Relaxed structures from a DFT study of Cr on Ba's site in BaTiO3 (P4mm)

They can include metastable forms and reference structures, such as a clean host or a free molecule. Learned potentials proposed many of the starting structures, and made any amorphous part.

A periodic cell (Ba11CrO36Ti12, charge +3, atomic moments summing to 0.9 μB), relaxed in r2SCAN:
60
Lattice="-3.972 -7.944 -4.1134 3.972 -7.944 4.1134 -7.944 3.972 4.1134" pbc="T T T"
O -4.087 -7.857 -3.807
Ti -2.145 -9.827 -2.194
O -4.02 -9.948 -1.977
O -6.069 -7.851 -2.002
O -1.989 -7.919 -1.975
O -4.041 -5.868 -1.951
O -1.99 -11.985 -1.944
Ti -5.961 -5.92 -1.73
Ba -0.088 -11.929 0.014
Ba -4.013 -7.932 -0.02
Ba -0.107 -7.903 -0.026
Ba -8.066 -3.925 0.005
Ba -4.022 -3.914 0.03
Ba -0.094 -3.878 -0.05
O -2.051 -9.91 0.128
O -9.918 -6.003 0.137
O -6.028 -5.925 0.072
O -2.022 -5.925 0.11
O -6.007 -1.966 0.08
O -2.094 -1.969 0.056
O -6.026 -9.913 0.188
Ti -2.1 -5.897 1.929
Ti -10.046 -2.039 1.917
Ti -6.068 -1.965 1.923
Ti -2.025 -1.851 1.858
O -4.019 -13.828 2.047
O -2.04 -11.96 2.027
Ti 1.85 -9.977 2
Ti -2.062 -9.875 1.952
Ti -5.944 -9.82 2.002
O 1.975 -11.806 2.087
O -4.053 -9.955 2.12
O -0.024 -9.868 2.076
O -2.048 -7.955 2.106
O -6.049 -7.929 2.125
O -7.952 -5.939 2.127
O -3.999 -5.949 2.081
O -6.017 -3.958 2.079
O -2.01 -3.958 2.074
O -7.985 -1.949 2.084
O -4.007 -1.928 2.073
O -6.055 0.074 2.084
O 2.119 -7.856 2.235
O 0.033 -5.994 2.155
Ti -6.104 -5.902 2.166
Ba -3.985 -3.913 3.896
Ba -4.005 -7.903 4.094
Ba -0.057 -7.924 4.096
Ba -0.086 -3.911 4.074
O -6.012 -1.954 4.123
Ba -4.029 0.006 4.104
O -5.982 -9.825 4.247
O -6.001 -5.898 4.17
O -2.052 -5.886 4.264
Ti -6.089 -1.894 5.903
Ti -1.954 -5.988 6.083
O -4.047 -5.683 6.322
O -2.271 -3.927 6.363
O -4.071 -2.143 6.358
Cr -4.05 -3.92 6.991
